Relaxed structures: MgLa4Ag2Zn

A uniaxial stress strained MgLa4Ag2Zn along [0001]. Positive strain is tensile. Indices refer to the conventional cell of the ordered crystal (R-3m). The atoms and the rest of the lattice relaxed, so that the only stress is the imposed one.

MgLa4Ag2Zn (R-3m), relaxed in r2SCAN+D3(BJ)-ATM (our DFT code):
{"group": "R-3m", "cell": {"a": 5.409, "c": 26.372}, "sites": [["Ag", "6c", 0, 0, 0.2614], ["La", "6c", 0, 0, 0.1341], ["La", "6c", 0, 0, 0.3828], ["Mg", "3a", 0, 0, 0], ["Zn", "3b", 0, 0, 0.5]]}

MgLa4Ag2Zn (R-3m), -0.5% uniaxial strain along [0001], relaxed in r2SCAN (our DFT code):
{"group": "R-3m", "cell": {"a": 5.446, "c": 26.399}, "sites": [["Ag", "6c", 0, 0, 0.2613], ["La", "6c", 0, 0, 0.1344], ["La", "6c", 0, 0, 0.3827], ["Mg", "3a", 0, 0, 0], ["Zn", "3b", 0, 0, 0.5]]}

MgLa4Ag2Zn (R-3m), -0.5% uniaxial strain along [0001], relaxed in PBEsol (VASP):
{"group": "R-3m", "cell": {"a": 5.352, "c": 25.917}, "sites": [["Ag", "6c", 0, 0, 0.2606], ["La", "6c", 0, 0, 0.1341], ["La", "6c", 0, 0, 0.3825], ["Mg", "3a", 0, 0, 0], ["Zn", "3b", 0, 0, 0.5]]}

MgLa4Ag2Zn (R-3m), -0.5% uniaxial strain along [0001], relaxed in r2SCAN+D3(BJ)-ATM (our DFT code):
{"group": "R-3m", "cell": {"a": 5.416, "c": 26.239}, "sites": [["Ag", "6c", 0, 0, 0.2613], ["La", "6c", 0, 0, 0.1344], ["La", "6c", 0, 0, 0.3827], ["Mg", "3a", 0, 0, 0], ["Zn", "3b", 0, 0, 0.5]]}

MgLa4Ag2Zn (R-3m), -0.5% uniaxial strain along [0001], relaxed in HSE06 (our DFT code):
{"group": "R-3m", "cell": {"a": 5.477, "c": 26.59}, "sites": [["Ag", "6c", 0, 0, 0.2585], ["La", "6c", 0, 0, 0.1309], ["La", "6c", 0, 0, 0.3808], ["Mg", "3a", 0, 0, 0], ["Zn", "3b", 0, 0, 0.5]]}

MgLa4Ag2Zn (R-3m), +0.5% uniaxial strain along [0001], relaxed in r2SCAN (our DFT code):
{"group": "R-3m", "cell": {"a": 5.432, "c": 26.665}, "sites": [["Ag", "6c", 0, 0, 0.2615], ["La", "6c", 0, 0, 0.1338], ["La", "6c", 0, 0, 0.3829], ["Mg", "3a", 0, 0, 0], ["Zn", "3b", 0, 0, 0.5]]}

MgLa4Ag2Zn (R-3m), +0.5% uniaxial strain along [0001], relaxed in PBEsol (VASP):
{"group": "R-3m", "cell": {"a": 5.339, "c": 26.177}, "sites": [["Ag", "6c", 0, 0, 0.2607], ["La", "6c", 0, 0, 0.1336], ["La", "6c", 0, 0, 0.3826], ["Mg", "3a", 0, 0, 0], ["Zn", "3b", 0, 0, 0.5]]}

MgLa4Ag2Zn (R-3m), +0.5% uniaxial strain along [0001], relaxed in r2SCAN+D3(BJ)-ATM (our DFT code):
{"group": "R-3m", "cell": {"a": 5.402, "c": 26.503}, "sites": [["Ag", "6c", 0, 0, 0.2615], ["La", "6c", 0, 0, 0.1339], ["La", "6c", 0, 0, 0.3828], ["Mg", "3a", 0, 0, 0], ["Zn", "3b", 0, 0, 0.5]]}

MgLa4Ag2Zn (R-3m), +0.5% uniaxial strain along [0001], relaxed in HSE06 (our DFT code):
{"group": "R-3m", "cell": {"a": 5.464, "c": 26.858}, "sites": [["Ag", "6c", 0, 0, 0.2586], ["La", "6c", 0, 0, 0.1306], ["La", "6c", 0, 0, 0.3809], ["Mg", "3a", 0, 0, 0], ["Zn", "3b", 0, 0, 0.5]]}

MgLa4Ag2Zn (R-3m), +1% uniaxial strain along [0001], relaxed in r2SCAN (our DFT code):
{"group": "R-3m", "cell": {"a": 5.426, "c": 26.797}, "sites": [["Ag", "6c", 0, 0, 0.2616], ["La", "6c", 0, 0, 0.1336], ["La", "6c", 0, 0, 0.3829], ["Mg", "3a", 0, 0, 0], ["Zn", "3b", 0, 0, 0.5]]}

MgLa4Ag2Zn (R-3m), +1% uniaxial strain along [0001], relaxed in PBEsol (VASP):
{"group": "R-3m", "cell": {"a": 5.333, "c": 26.307}, "sites": [["Ag", "6c", 0, 0, 0.2608], ["La", "6c", 0, 0, 0.1334], ["La", "6c", 0, 0, 0.3827], ["Mg", "3a", 0, 0, 0], ["Zn", "3b", 0, 0, 0.5]]}

MgLa4Ag2Zn (R-3m), +1% uniaxial strain along [0001], relaxed in r2SCAN+D3(BJ)-ATM (our DFT code):
{"group": "R-3m", "cell": {"a": 5.396, "c": 26.635}, "sites": [["Ag", "6c", 0, 0, 0.2616], ["La", "6c", 0, 0, 0.1336], ["La", "6c", 0, 0, 0.3829], ["Mg", "3a", 0, 0, 0], ["Zn", "3b", 0, 0, 0.5]]}

MgLa4Ag2Zn (R-3m), +1% uniaxial strain along [0001], relaxed in HSE06 (our DFT code):
{"group": "R-3m", "cell": {"a": 5.458, "c": 26.991}, "sites": [["Ag", "6c", 0, 0, 0.2587], ["La", "6c", 0, 0, 0.1304], ["La", "6c", 0, 0, 0.3809], ["Mg", "3a", 0, 0, 0], ["Zn", "3b", 0, 0, 0.5]]}

MgLa4Ag2Zn (R-3m), +1% uniaxial strain along [0001], other dimensions held, relaxed in r2SCAN (our DFT code):
{"group": "R-3m", "cell": {"a": 5.439, "c": 26.797}, "sites": [["Ag", "6c", 0, 0, 0.2616], ["La", "6c", 0, 0, 0.1336], ["La", "6c", 0, 0, 0.3829], ["Mg", "3a", 0, 0, 0], ["Zn", "3b", 0, 0, 0.5]]}

MgLa4Ag2Zn (R-3m), +1% uniaxial strain along [0001], other dimensions held, relaxed in PBEsol (VASP):
{"group": "R-3m", "cell": {"a": 5.346, "c": 26.307}, "sites": [["Ag", "6c", 0, 0, 0.2608], ["La", "6c", 0, 0, 0.1335], ["La", "6c", 0, 0, 0.3826], ["Mg", "3a", 0, 0, 0], ["Zn", "3b", 0, 0, 0.5]]}

MgLa4Ag2Zn (R-3m), +1% uniaxial strain along [0001], other dimensions held, relaxed in r2SCAN+D3(BJ)-ATM (our DFT code):
{"group": "R-3m", "cell": {"a": 5.409, "c": 26.635}, "sites": [["Ag", "6c", 0, 0, 0.2615], ["La", "6c", 0, 0, 0.1336], ["La", "6c", 0, 0, 0.3829], ["Mg", "3a", 0, 0, 0], ["Zn", "3b", 0, 0, 0.5]]}

MgLa4Ag2Zn (R-3m), +1% uniaxial strain along [0001], other dimensions held, relaxed in HSE06 (our DFT code):
{"group": "R-3m", "cell": {"a": 5.47, "c": 26.991}, "sites": [["Ag", "6c", 0, 0, 0.2587], ["La", "6c", 0, 0, 0.1304], ["La", "6c", 0, 0, 0.3809], ["Mg", "3a", 0, 0, 0], ["Zn", "3b", 0, 0, 0.5]]}
